Relaxed structures: NbN

Shear strain was applied to NbN between [0001] and [1-100]. The strain is the decrease of the right angle between them, in hundredths of a radian. Only the atoms relaxed in the strained cells.

NbN (P-6m2), +0.75% shear strain between [0001] and [1-100], relaxed in PBEsol (GPAW):
{"group": "Cm", "cell": {"a": 5.074, "b": 2.929, "c": 2.851, "beta": 90.43}, "sites": [["N", "2a", 0.1667, 0.5, 0], ["Nb", "2a", 0.3333, 0, 0.5]]}

NbN (P-6m2), +1.5% shear strain between [0001] and [1-100], relaxed in PBEsol (GPAW):
{"group": "Cm", "cell": {"a": 5.074, "b": 2.929, "c": 2.851, "beta": 90.86}, "sites": [["N", "2a", 0.1667, 0.5, 0], ["Nb", "2a", 0.3333, 0, 0.5]]}

NbN (P-6m2), +2.25% shear strain between [0001] and [1-100], relaxed in PBEsol (GPAW):
{"group": "Cm", "cell": {"a": 5.074, "b": 2.929, "c": 2.851, "beta": 91.29}, "sites": [["N", "2a", 0.1668, 0.5, 0], ["Nb", "2a", 0.3332, 0, 0.5]]}
